Relaxed structures: BiAlO3

In BiAlO3, every Bi atom was replaced by Sc, Y or In. Each began in the structure of BiAlO3, and the atoms and the lattice relaxed within its symmetry.

InAlO3 (R3c), held on the lattice of BiAlO3, relaxed in PBEsol (GPAW):
{"group": "R3c", "cell": {"a": 5.374, "c": 13.296}, "sites": [["Al", "6a", 0, 0, 0.2218], ["In", "6a", 0, 0, 0.0003], ["O", "18b", 0.0619, 0.3464, 0.2915]]}
